Relaxed structures: Ge3Si

The amount of As in Ge3Si was varied, by putting it in place of one Ge atom (site 2 of 6) in cells of 72, 32 and 8 atoms. In each cell the atoms and the lattice relaxed.

Ge3Si (P3m1), relaxed in PBEsol (GPAW):
{"group": "P3m1", "cell": {"a": 3.965, "c": 13.013}, "sites": [["Ge", "1a", 0, 0, 0.0883], ["Ge", "1a", 0, 0, 0.4076], ["Ge", "1a", 0, 0, 0.5958], ["Ge", "1b", "1/3", "2/3", 0.1532], ["Ge", "1b", "1/3", "2/3", 0.3431], ["Ge", "1c", "2/3", "1/3", 0.6609], ["Si", "1a", 0, 0, 0.9035], ["Si", "1c", "2/3", "1/3", 0.8475]]}

As substituting for Ge (site 2 of 6) in Ge3Si (P3m1), 1.85% As, relaxed in PBEsol (GPAW):
{"group": "R3m", "cell": {"a": 11.918, "c": 39.013}, "sites": [["As", "3a", 0, 0, 0.8008], ["Ge", "3a", 0, 0, 0.1348], ["Ge", "3a", 0, 0, 0.1975], ["Ge", "3a", 0, 0, 0.3039], ["Ge", "3a", 0, 0, 0.4681], ["Ge", "3a", 0, 0, 0.5309], ["Ge", "3a", 0, 0, 0.6373], ["Ge", "3a", 0, 0, 0.8649], ["Ge", "3a", 0, 0, 0.9705], ["Ge", "9b", 0.1094, 0.5547, 0.5521], ["Ge", "9b", 0.1109, 0.2219, 0.5525], ["Ge", "9b", 0.111, 0.222, 0.2191], ["Ge", "9b", 0.111, 0.2221, 0.9489], ["Ge", "9b", 0.1111, 0.2222, 0.2824], ["Ge", "9b", 0.1111, 0.2222, 0.6159], ["Ge", "9b", 0.2197, 0.4395, 0.446], ["Ge", "9b", 0.2214, 0.1107, 0.4462], ["Ge", "9b", 0.2216, 0.1108, 0.1128], ["Ge", "18c", 0, 0.3333, 0.9706], ["Ge", "18c", 0.0004, 0.3321, 0.1348], ["Ge", "18c", 0.0009, 0.3339, 0.1976], ["Si", "3a", 0, 0, 0.0322], ["Si", "3a", 0, 0, 0.3655], ["Si", "3a", 0, 0, 0.699], ["Si", "9b", 0.2219, 0.1109, 0.384], ["Si", "9b", 0.2222, 0.4444, 0.3837], ["Si", "9b", 0.2222, 0.4444, 0.7173], ["Si", "18c", 0, 0.3336, 0.6989]]}

As substituting for Ge (site 2 of 6) in Ge3Si (P3m1), 4.17% As, relaxed in PBEsol (GPAW):
{"group": "P3m1", "cell": {"a": 7.955, "c": 12.988}, "sites": [["As", "1a", 0, 0, 0.5987], ["Ge", "1a", 0, 0, 0.0866], ["Ge", "1a", 0, 0, 0.4063], ["Ge", "1b", "1/3", "2/3", 0.6634], ["Ge", "1c", "2/3", "1/3", 0.1517], ["Ge", "1c", "2/3", "1/3", 0.3419], ["Ge", "3d", 0.004, 0.502, 0.5949], ["Ge", "3d", 0.1661, 0.3323, 0.1519], ["Ge", "3d", 0.1674, 0.3349, 0.3428], ["Ge", "3d", 0.3417, 0.1709, 0.6629], ["Ge", "3d", 0.5, 0.0001, 0.0882], ["Ge", "3d", 0.5004, 0.0007, 0.4068], ["Si", "1a", 0, 0, 0.9017], ["Si", "1b", "1/3", "2/3", 0.8497], ["Si", "3d", 0.0002, 0.5001, 0.9031], ["Si", "3d", 0.3335, 0.1667, 0.8495]]}

As substituting for Ge (site 2 of 6) in Ge3Si (P3m1), 16.7% As, relaxed in PBEsol (GPAW):
8
Lattice="4.0338 0 0 -2.0169 3.4934 0 0 0 12.7789" pbc="T T T"
Ge 0 0 1.127
Ge 0 2.329 1.922
Ge 0 2.329 4.402
Ge 0 0 5.17
As 0 0 7.648
Ge 2.017 1.164 8.47
Si 2.017 1.164 10.881
Si 0 0 11.495
